Relaxed structures: Sr2BiTaO6

In Sr2BiTaO6, every Bi atom was replaced by Sc, Ti, Fe or La. Each began in the structure of Sr2BiTaO6, and the atoms and the lattice relaxed within its symmetry.

Sr2BiTaO6 (Pmm2), unstable to distortion according to a learned potential, relaxed in WC (SIESTA):
{"group": "Pmm2", "cell": {"a": 3.984, "b": 7.813, "c": 5.327}, "sites": [["Bi", "1d", 0.5, 0.5, 0.386], ["O", "1a", 0, 0, 0.4525], ["O", "1b", 0, 0.5, 0.5657], ["O", "1c", 0.5, 0, 0.0514], ["O", "1d", 0.5, 0.5, 0.9653], ["O", "2h", 0.5, 0.217, 0.5613], ["Sr", "2g", 0, 0.2611, 0.8383], ["Ta", "1c", 0.5, 0, 0.3996]]}

Sr2TiTaO6 (P4/mmm), relaxed in WC (SIESTA):
{"group": "P4/mmm", "cell": {"a": 3.961, "c": 7.933}, "sites": [["O", "2e", 0, 0.5, 0.5], ["O", "2f", 0, 0.5, 0], ["O", "2h", 0.5, 0.5, 0.25], ["Sr", "2g", 0, 0, 0.2691], ["Ta", "1c", 0.5, 0.5, 0], ["Ti", "1d", 0.5, 0.5, 0.5]]}

Sr2FeTaO6 (P4/mmm), spin-polarized, unstable to distortion according to a learned potential, relaxed in WC (SIESTA):
{"group": "P4/mmm", "cell": {"a": 3.924, "c": 8.023}, "sites": [["Fe", "1d", 0.5, 0.5, 0.5], ["O", "2e", 0, 0.5, 0.5], ["O", "2f", 0, 0.5, 0], ["O", "2h", 0.5, 0.5, 0.2438], ["Sr", "2g", 0, 0, 0.2804], ["Ta", "1c", 0.5, 0.5, 0]]}

Sr2LaTaO6 (Pmm2), unstable to distortion according to a learned potential, relaxed in WC (SIESTA):
{"group": "Pmm2", "cell": {"a": 3.99, "b": 7.81, "c": 5.436}, "sites": [["La", "1d", 0.5, 0.5, 0.3797], ["O", "1a", 0, 0, 0.4622], ["O", "1b", 0, 0.5, 0.5593], ["O", "1c", 0.5, 0, 0.0636], ["O", "1d", 0.5, 0.5, 0.9658], ["O", "2h", 0.5, 0.2173, 0.562], ["Sr", "2g", 0, 0.2626, 0.83], ["Ta", "1c", 0.5, 0, 0.4049]]}
